Relaxed structures: TaZn3

In TaZn3, one Zn atom in 24 (next to 4 Ta and 8 Zn) was replaced by Al, Cu or Ga. All runs used one cell of 32 atoms, in which the atoms and the lattice relaxed.

TaZn3 (P4/mmm), relaxed in HSE06:
{"group": "P4/mmm", "cell": {"a": 2.879, "c": 7.335}, "sites": [["Ta", "1a", 0, 0, 0], ["Zn", "1b", 0, 0, 0.5], ["Zn", "2h", 0.5, 0.5, 0.2658]]}

TaZn3 (P4/mmm), relaxed in HISS:
{"group": "P4/mmm", "cell": {"a": 2.869, "c": 7.293}, "sites": [["Ta", "1a", 0, 0, 0], ["Zn", "1b", 0, 0, 0.5], ["Zn", "2h", 0.5, 0.5, 0.2668]]}

Al substituting for Zn (next to 4 Ta and 8 Zn) in TaZn3 (P4/mmm), 1 in 24, relaxed in r2SCAN:
{"group": "I4mm", "cell": {"a": 8.13, "c": 14.356}, "sites": [["Al", "2a", 0, 0, 0.1345], ["Ta", "8d", 0, 0.2494, 0.4996], ["Ta", "8d", 0, 0.2497, 0.9996], ["Zn", "2a", 0, 0, 0.3646], ["Zn", "2a", 0, 0, 0.6346], ["Zn", "2a", 0, 0, 0.8639], ["Zn", "4b", 0, 0.5, 0.1341], ["Zn", "4b", 0, 0.5, 0.3659], ["Zn", "8c", 0.2492, 0.2492, 0.8651], ["Zn", "8c", 0.2496, 0.2496, 0.1348], ["Zn", "8d", 0, 0.2501, 0.7494], ["Zn", "8d", 0, 0.2539, 0.2521]]}

Al substituting for Zn (next to 4 Ta and 8 Zn) in TaZn3 (P4/mmm), 1 in 24, relaxed in PBEsol:
{"group": "I4mm", "cell": {"a": 8.076, "c": 14.354}, "sites": [["Al", "2a", 0, 0, 0.1338], ["Ta", "8d", 0, 0.2493, 0.4996], ["Ta", "8d", 0, 0.2498, 0.9995], ["Zn", "2a", 0, 0, 0.3651], ["Zn", "2a", 0, 0, 0.6342], ["Zn", "2a", 0, 0, 0.8645], ["Zn", "4b", 0, 0.5, 0.1336], ["Zn", "4b", 0, 0.5, 0.3664], ["Zn", "8c", 0.2494, 0.2494, 0.8657], ["Zn", "8c", 0.2496, 0.2496, 0.1342], ["Zn", "8d", 0, 0.2501, 0.7495], ["Zn", "8d", 0, 0.2539, 0.2521]]}

Al substituting for Zn (next to 4 Ta and 8 Zn) in TaZn3 (P4/mmm), 1 in 24, relaxed in HSE06:
{"group": "I4mm", "cell": {"a": 8.173, "c": 14.626}, "sites": [["Al", "2a", 0, 0, 0.1313], ["Ta", "8d", 0, 0.2494, 0.4998], ["Ta", "8d", 0, 0.2495, 0.9997], ["Zn", "2a", 0, 0, 0.3672], ["Zn", "2a", 0, 0, 0.6329], ["Zn", "2a", 0, 0, 0.8657], ["Zn", "4b", 0, 0.5, 0.1325], ["Zn", "4b", 0, 0.5, 0.3676], ["Zn", "8c", 0.2495, 0.2495, 0.867], ["Zn", "8c", 0.2498, 0.2498, 0.1329], ["Zn", "8d", 0, 0.2502, 0.7495], ["Zn", "8d", 0, 0.2526, 0.2518]]}

Al substituting for Zn (next to 4 Ta and 8 Zn) in TaZn3 (P4/mmm), 1 in 24, relaxed in HISS:
{"group": "I4mm", "cell": {"a": 8.15, "c": 14.526}, "sites": [["Al", "2a", 0, 0, 0.132], ["Ta", "8d", 0, 0.2494, 0.4996], ["Ta", "8d", 0, 0.2495, 0.9997], ["Zn", "2a", 0, 0, 0.3663], ["Zn", "2a", 0, 0, 0.6334], ["Zn", "2a", 0, 0, 0.8652], ["Zn", "4b", 0, 0.5, 0.133], ["Zn", "4b", 0, 0.5, 0.3671], ["Zn", "8c", 0.2494, 0.2494, 0.8665], ["Zn", "8c", 0.2497, 0.2497, 0.1335], ["Zn", "8d", 0, 0.2501, 0.7495], ["Zn", "8d", 0, 0.253, 0.252]]}

Cu substituting for Zn (next to 4 Ta and 8 Zn) in TaZn3 (P4/mmm), 1 in 24, relaxed in r2SCAN:
{"group": "I4mm", "cell": {"a": 8.074, "c": 14.412}, "sites": [["Cu", "2a", 0, 0, 0.1345], ["Ta", "8d", 0, 0.2495, 0.0004], ["Ta", "8d", 0, 0.2505, 0.5008], ["Zn", "2a", 0, 0, 0.3663], ["Zn", "2a", 0, 0, 0.6356], ["Zn", "2a", 0, 0, 0.8654], ["Zn", "4b", 0, 0.5, 0.1356], ["Zn", "4b", 0, 0.5, 0.3644], ["Zn", "8c", 0.2483, 0.2483, 0.135], ["Zn", "8c", 0.2494, 0.2494, 0.3652], ["Zn", "8d", 0, 0.2449, 0.2481], ["Zn", "8d", 0, 0.2503, 0.75]]}

Cu substituting for Zn (next to 4 Ta and 8 Zn) in TaZn3 (P4/mmm), 1 in 24, relaxed in PBEsol:
{"group": "I4mm", "cell": {"a": 8.029, "c": 14.364}, "sites": [["Cu", "2a", 0, 0, 0.1339], ["Ta", "8d", 0, 0.2494, 0.0003], ["Ta", "8d", 0, 0.2504, 0.5008], ["Zn", "2a", 0, 0, 0.3667], ["Zn", "2a", 0, 0, 0.6352], ["Zn", "2a", 0, 0, 0.8658], ["Zn", "4b", 0, 0.5, 0.1351], ["Zn", "4b", 0, 0.5, 0.3649], ["Zn", "8c", 0.2482, 0.2482, 0.1345], ["Zn", "8c", 0.2494, 0.2494, 0.3657], ["Zn", "8d", 0, 0.245, 0.2481], ["Zn", "8d", 0, 0.2503, 0.7501]]}

Cu substituting for Zn (next to 4 Ta and 8 Zn) in TaZn3 (P4/mmm), 1 in 24, relaxed in HSE06:
{"group": "I4mm", "cell": {"a": 8.12, "c": 14.661}, "sites": [["Cu", "2a", 0, 0, 0.1334], ["Ta", "8d", 0, 0.2496, 0.0004], ["Ta", "8d", 0, 0.2504, 0.5008], ["Zn", "2a", 0, 0, 0.3677], ["Zn", "2a", 0, 0, 0.6341], ["Zn", "2a", 0, 0, 0.8673], ["Zn", "4b", 0, 0.5, 0.1339], ["Zn", "4b", 0, 0.5, 0.3662], ["Zn", "8c", 0.2484, 0.2484, 0.1333], ["Zn", "8c", 0.2493, 0.2493, 0.3669], ["Zn", "8d", 0, 0.2448, 0.2477], ["Zn", "8d", 0, 0.2503, 0.7502]]}

Cu substituting for Zn (next to 4 Ta and 8 Zn) in TaZn3 (P4/mmm), 1 in 24, relaxed in HISS:
{"group": "I4mm", "cell": {"a": 8.097, "c": 14.562}, "sites": [["Cu", "2a", 0, 0, 0.1344], ["Ta", "8d", 0, 0.2497, 0.0004], ["Ta", "8d", 0, 0.2504, 0.5008], ["Zn", "2a", 0, 0, 0.367], ["Zn", "2a", 0, 0, 0.6346], ["Zn", "2a", 0, 0, 0.8668], ["Zn", "4b", 0, 0.5, 0.1344], ["Zn", "4b", 0, 0.5, 0.3656], ["Zn", "8c", 0.2485, 0.2485, 0.1339], ["Zn", "8c", 0.2493, 0.2493, 0.3663], ["Zn", "8d", 0, 0.245, 0.2478], ["Zn", "8d", 0, 0.2502, 0.7501]]}

Ga substituting for Zn (next to 4 Ta and 8 Zn) in TaZn3 (P4/mmm), 1 in 24, relaxed in r2SCAN:
{"group": "I4mm", "cell": {"a": 8.128, "c": 14.352}, "sites": [["Ga", "2a", 0, 0, 0.1321], ["Ta", "8d", 0, 0.2499, 0.4997], ["Ta", "8d", 0, 0.2504, 0.9996], ["Zn", "2a", 0, 0, 0.3659], ["Zn", "2a", 0, 0, 0.6349], ["Zn", "2a", 0, 0, 0.8645], ["Zn", "4b", 0, 0.5, 0.1346], ["Zn", "4b", 0, 0.5, 0.3657], ["Zn", "8c", 0.2478, 0.2478, 0.6348], ["Zn", "8c", 0.2499, 0.2499, 0.365], ["Zn", "8d", 0, 0.2504, 0.7505], ["Zn", "8d", 0, 0.2521, 0.2509]]}

Ga substituting for Zn (next to 4 Ta and 8 Zn) in TaZn3 (P4/mmm), 1 in 24, relaxed in PBEsol:
{"group": "I4mm", "cell": {"a": 8.071, "c": 14.359}, "sites": [["Ga", "2a", 0, 0, 0.1313], ["Ta", "8d", 0, 0.2498, 0.4998], ["Ta", "8d", 0, 0.2505, 0.9994], ["Zn", "2a", 0, 0, 0.3665], ["Zn", "2a", 0, 0, 0.6345], ["Zn", "2a", 0, 0, 0.8651], ["Zn", "4b", 0, 0.5, 0.1341], ["Zn", "4b", 0, 0.5, 0.3663], ["Zn", "8c", 0.2479, 0.2479, 0.6343], ["Zn", "8c", 0.2497, 0.2497, 0.3656], ["Zn", "8d", 0, 0.2504, 0.7505], ["Zn", "8d", 0, 0.2519, 0.2508]]}

Ga substituting for Zn (next to 4 Ta and 8 Zn) in TaZn3 (P4/mmm), 1 in 24, relaxed in HSE06:
{"group": "I4mm", "cell": {"a": 8.172, "c": 14.622}, "sites": [["Ga", "2a", 0, 0, 0.1296], ["Ta", "8d", 0, 0.25, 0.4999], ["Ta", "8d", 0, 0.2503, 0.9995], ["Zn", "2a", 0, 0, 0.3683], ["Zn", "2a", 0, 0, 0.6331], ["Zn", "2a", 0, 0, 0.8661], ["Zn", "4b", 0, 0.5, 0.1329], ["Zn", "4b", 0, 0.5, 0.3675], ["Zn", "8c", 0.2481, 0.2481, 0.633], ["Zn", "8c", 0.2498, 0.2498, 0.3669], ["Zn", "8d", 0, 0.2505, 0.7504], ["Zn", "8d", 0, 0.2514, 0.2508]]}

Ga substituting for Zn (next to 4 Ta and 8 Zn) in TaZn3 (P4/mmm), 1 in 24, relaxed in HISS:
{"group": "I4mm", "cell": {"a": 8.149, "c": 14.52}, "sites": [["Ga", "2a", 0, 0, 0.1302], ["Ta", "8d", 0, 0.2501, 0.4998], ["Ta", "8d", 0, 0.2502, 0.9995], ["Zn", "2a", 0, 0, 0.3677], ["Zn", "2a", 0, 0, 0.6337], ["Zn", "2a", 0, 0, 0.8656], ["Zn", "4b", 0, 0.5, 0.1335], ["Zn", "4b", 0, 0.5, 0.367], ["Zn", "8c", 0.2481, 0.2481, 0.6335], ["Zn", "8c", 0.2498, 0.2498, 0.3664], ["Zn", "8d", 0, 0.2506, 0.7504], ["Zn", "8d", 0, 0.2515, 0.2509]]}
